Relaxed structures: SrAu5

A uniaxial stress strained SrAu5 along [0001]. Positive strain is tensile. The atoms and the rest of the lattice relaxed, so that the only stress is the imposed one.

SrAu5 (P6/mmm), relaxed in PBE (our DFT code):
{"group": "P6/mmm", "cell": {"a": 5.691, "c": 4.681}, "sites": [["Au", "2c", "1/3", "2/3", 0], ["Au", "3g", 0, 0.5, 0.5], ["Sr", "1a", 0, 0, 0]]}

SrAu5 (P6/mmm), relaxed in LDA (SIESTA):
{"group": "P6/mmm", "cell": {"a": 5.562, "c": 4.586}, "sites": [["Au", "2c", "1/3", "2/3", 0], ["Au", "3g", 0, 0.5, 0.5], ["Sr", "1a", 0, 0, 0]]}

SrAu5 (P6/mmm), -1.5% uniaxial strain along [0001], relaxed in PBE (our DFT code):
{"group": "P6/mmm", "cell": {"a": 5.73, "c": 4.611}, "sites": [["Au", "2c", "1/3", "2/3", 0], ["Au", "3g", 0, 0.5, 0.5], ["Sr", "1a", 0, 0, 0]]}

SrAu5 (P6/mmm), -1.5% uniaxial strain along [0001], relaxed in LDA (SIESTA):
{"group": "P6/mmm", "cell": {"a": 5.595, "c": 4.517}, "sites": [["Au", "2c", "1/3", "2/3", 0], ["Au", "3g", 0, 0.5, 0.5], ["Sr", "1a", 0, 0, 0]]}

SrAu5 (P6/mmm), -0.75% uniaxial strain along [0001], relaxed in PBE (our DFT code):
{"group": "P6/mmm", "cell": {"a": 5.709, "c": 4.646}, "sites": [["Au", "2c", "1/3", "2/3", 0], ["Au", "3g", 0, 0.5, 0.5], ["Sr", "1a", 0, 0, 0]]}

SrAu5 (P6/mmm), -0.75% uniaxial strain along [0001], relaxed in LDA (SIESTA):
{"group": "P6/mmm", "cell": {"a": 5.578, "c": 4.551}, "sites": [["Au", "2c", "1/3", "2/3", 0], ["Au", "3g", 0, 0.5, 0.5], ["Sr", "1a", 0, 0, 0]]}

SrAu5 (P6/mmm), +0.75% uniaxial strain along [0001], relaxed in PBE (our DFT code):
{"group": "P6/mmm", "cell": {"a": 5.675, "c": 4.716}, "sites": [["Au", "2c", "1/3", "2/3", 0], ["Au", "3g", 0, 0.5, 0.5], ["Sr", "1a", 0, 0, 0]]}

SrAu5 (P6/mmm), +0.75% uniaxial strain along [0001], relaxed in LDA (SIESTA):
{"group": "P6/mmm", "cell": {"a": 5.547, "c": 4.62}, "sites": [["Au", "2c", "1/3", "2/3", 0], ["Au", "3g", 0, 0.5, 0.5], ["Sr", "1a", 0, 0, 0]]}

SrAu5 (P6/mmm), +1.5% uniaxial strain along [0001], relaxed in PBE (our DFT code):
{"group": "P6/mmm", "cell": {"a": 5.662, "c": 4.751}, "sites": [["Au", "2c", "1/3", "2/3", 0], ["Au", "3g", 0, 0.5, 0.5], ["Sr", "1a", 0, 0, 0]]}

SrAu5 (P6/mmm), +1.5% uniaxial strain along [0001], relaxed in r2SCAN (our DFT code):
{"group": "P6/mmm", "cell": {"a": 5.612, "c": 4.705}, "sites": [["Au", "2c", "1/3", "2/3", 0], ["Au", "3g", 0, 0.5, 0.5], ["Sr", "1a", 0, 0, 0]]}

SrAu5 (P6/mmm), +1.5% uniaxial strain along [0001], relaxed in LDA (SIESTA):
{"group": "P6/mmm", "cell": {"a": 5.533, "c": 4.655}, "sites": [["Au", "2c", "1/3", "2/3", 0], ["Au", "3g", 0, 0.5, 0.5], ["Sr", "1a", 0, 0, 0]]}

SrAu5 (P6/mmm), +1.5% uniaxial strain along [0001], other dimensions held, relaxed in PBE (our DFT code):
{"group": "P6/mmm", "cell": {"a": 5.691, "c": 4.751}, "sites": [["Au", "2c", "1/3", "2/3", 0], ["Au", "3g", 0, 0.5, 0.5], ["Sr", "1a", 0, 0, 0]]}

SrAu5 (P6/mmm), +1.5% uniaxial strain along [0001], other dimensions held, relaxed in LDA (SIESTA):
{"group": "P6/mmm", "cell": {"a": 5.562, "c": 4.655}, "sites": [["Au", "2c", "1/3", "2/3", 0], ["Au", "3g", 0, 0.5, 0.5], ["Sr", "1a", 0, 0, 0]]}
